Relaxed structures: HfZr2PtSe8

In HfZr2PtSe8, one Se atom in 16 (next to 2 Pt and 1 Zr) was replaced by As or Te. All runs used one cell of 24 atoms, in which the atoms and the lattice relaxed.

As substituting for Se (next to 2 Pt and 1 Zr) in HfZr2PtSe8 (P2/m), 1 in 16, spin-polarized, relaxed in r2SCAN+D3(BJ) (VASP):
24
Lattice="-6.1468 -3.7688 -0.0315 6.1468 -3.7688 0.0315 0.0685 -3.7688 12.3949" pbc="T T T"
Hf -0.041 -5.65 0.005
Hf -0.041 -1.887 0.005
Se -1.58 -3.769 1.044
Se 4.537 -3.769 1.038
Se 1.486 -5.66 2.168
Se 1.486 -1.878 2.168
Zr -0.101 -7.538 3.271
Zr -0.04 -3.769 3.362
Se -1.701 -5.66 4.31
Se 4.446 -5.647 4.341
Se 1.619 -3.769 5.305
Se 1.5 -7.538 5.356
Pt 0.032 -9.407 6.224
Pt 0.032 -5.668 6.224
As -1.491 -7.538 6.987
Se -1.453 -3.769 7.068
Se -4.352 -5.664 8.076
Se 1.794 -5.642 8.108
Zr 0.209 -7.538 9.111
Zr 0.17 -3.769 9.115
Se -1.431 -9.396 10.164
Se -1.431 -5.679 10.164
Se -4.532 -7.538 11.359
Se 1.638 -7.538 11.37

As substituting for Se (next to 2 Pt and 1 Zr) in HfZr2PtSe8 (P2/m), 1 in 16, spin-polarized, relaxed in rev-vdW-DF2 (VASP) (doubtful):
24
Lattice="-6.1011 -3.7722 -0.0655 6.1011 -3.7722 0.0655 0.1373 -3.7722 12.2375" pbc="T T T"
Se -1.603 -3.772 1.028
Se 4.486 -3.772 1.056
Se 1.507 -5.658 2.172
Se 1.507 -1.886 2.172
Zr -0.102 -7.544 3.26
Zr -0.068 -3.772 3.352
Se -1.743 -5.675 4.268
Se 4.358 -5.641 4.333
Se 1.668 -3.772 5.23
Se 1.557 -7.544 5.295
Pt 0.065 -9.427 6.158
Pt 0.065 -5.662 6.158
As -1.529 -7.544 6.948
Se -1.468 -3.772 6.981
Se -4.181 -5.681 7.949
Se 1.92 -5.635 8.014
Zr 0.287 -7.544 8.898
Zr 0.234 -3.772 8.944
Se -1.377 -9.402 10.011
Se -1.377 -5.687 10.011
Se -4.385 -7.544 11.168
Se 1.734 -7.544 11.229
Hf 0.116 -9.419 12.226
Hf 0.116 -5.669 12.226

Te substituting for Se (next to 2 Pt and 1 Zr) in HfZr2PtSe8 (P2/m), 1 in 16, relaxed in r2SCAN+D3(BJ) (VASP):
24
Lattice="-6.1949 -3.7811 -0.0864 6.1949 -3.7811 0.0864 0.1786 -3.7811 12.6717" pbc="T T T"
Hf -0.023 -5.677 0.086
Hf -0.023 -1.885 0.086
Se -1.56 -3.781 1.056
Se 4.619 -3.781 1.145
Se 1.522 -5.687 2.196
Se 1.522 -1.875 2.196
Zr -0.042 -7.562 3.381
Zr -0.014 -3.781 3.399
Se -1.667 -5.659 4.309
Se 4.528 -5.685 4.396
Se 1.66 -3.781 5.329
Se 1.588 -7.562 5.391
Pt 0.085 -5.648 6.189
Pt 0.085 -1.914 6.189
Te -1.458 -7.562 7.238
Se -1.283 -3.781 7.195
Se -4.5 -5.674 8.111
Se 1.695 -5.669 8.197
Zr 0.234 -3.781 9.487
Zr 0.336 -7.562 9.555
Se -1.339 -9.443 10.494
Se -1.339 -5.681 10.494
Se -4.446 -7.562 11.558
Se 1.784 -7.562 11.712

Te substituting for Se (next to 2 Pt and 1 Zr) in HfZr2PtSe8 (P2/m), 1 in 16, relaxed in rev-vdW-DF2 (VASP):
24
Lattice="-6.1651 -3.7808 -0.093 6.1651 -3.7808 0.093 0.1925 -3.7808 12.5918" pbc="T T T"
Hf -0.033 -5.678 0.109
Hf -0.033 -1.884 0.109
Se -1.596 -3.781 1.051
Se 4.557 -3.781 1.153
Se 1.543 -5.688 2.198
Se 1.543 -1.874 2.198
Zr -0.044 -7.562 3.407
Zr -0.019 -3.781 3.404
Se -1.717 -5.657 4.255
Se 4.448 -5.685 4.348
Se 1.653 -7.562 5.346
Se 1.711 -3.781 5.278
Pt 0.096 -5.648 6.103
Pt 0.096 -1.914 6.103
Se -1.279 -3.781 7.143
Te -1.456 -7.562 7.192
Se -4.442 -5.674 8.04
Se 1.723 -5.669 8.133
Zr 0.357 -7.562 9.515
Zr 0.256 -3.781 9.454
Se -1.349 -9.442 10.413
Se -1.349 -5.682 10.413
Se -4.373 -7.562 11.49
Se 1.823 -7.562 11.653
